Au4ZnCdSi2Se8 (Pm)

Au4ZnCdSi2Se8 was modelled from Cu2CdSiSe4 (Pmn21) by replacing Cu by Au, then replacing 50% of the Cd by Zn in an ordered pattern.

We optimised the atoms and lattice with plane-wave HSE06 in VASP, keeping the symmetry. For comparison we relaxed it with r2SCAN (VASP) and the machine-learned potential PET-OMat-S+D3(BJ).

Computing times, on virtual CPUs of a shared Intel Xeon server
Method | k-points | One run
HSE06 (VASP) | 2×2×3 | 7.2 min on 16 CPUs
r2SCAN (VASP) | 3×3×4 | 5.8 min on 4 CPUs
TASK (VASP) | 3×3×4 | 8.8 min on 2 CPUs
B1WC (VASP) | 2×2×2 | 2.9 min on 16 CPUs
PET-OMat-S+D3(BJ) | n/a | under 1 s on 1 CPU
One run is the wall time to compute the 16-atom cell from scratch, at fixed geometry with those k-points, plus any analysis of its bands, orbitals and charges, which differs between methods. Semilocal runs correct the energies, forces and stresses of HSE06 (VASP) for a coarse k-mesh, and a single run's time leaves them out.

The HSE06 k-mesh is coarse, which can put its gap about 0.05 eV off.

The crystal is monoclinic (Pm). Its primitive cell in POSCAR format:
Au4ZnCdSi2Se8
1.0
7.9271 0 0
0 7.7579 0.0336
0 0.0303 6.7735
Si Au Se Zn Cd
2 4 8 1 1
Direct
0 0.6798 0.4889
0.5 0.3197 0.9879
0.2914 0.7304 0.0682
0.2016 0.2751 0.5548
0.7086 0.7304 0.0682
0.7984 0.2751 0.5548
0 0.6647 0.8261
0.5 0.3037 0.3237
0 0.4216 0.3243
0.5 0.5898 0.8453
0.2277 0.8444 0.3973
0.2645 0.1668 0.8908
0.7723 0.8444 0.3973
0.7355 0.1668 0.8908
0 0.354 0.8752
0.5 0.6335 0.424

Si has 4 Se at 2.28 to 2.31 Å.

Property | HSE06 | r2SCAN | PET-OMat-S+D3(BJ)
Band gap (eV) | 1.71 | 1.18 | n/a
Formation energy (eV/atom) | −0.355 | −0.331 | −0.222
Volume per atom (Å³) | 26.03 | 25.16 | 24.04
Bulk modulus (GPa) | n/a | n/a | 38

In HSE06 the gap is indirect; the conduction edge is mainly Se s, Au d and Se p. PBEsol in the program GPAW disagrees on the band gap, giving 0.69 eV.

At 0 K, PET-OMat-S+D3(BJ) finds no imaginary vibration in a supercell of 32 atoms.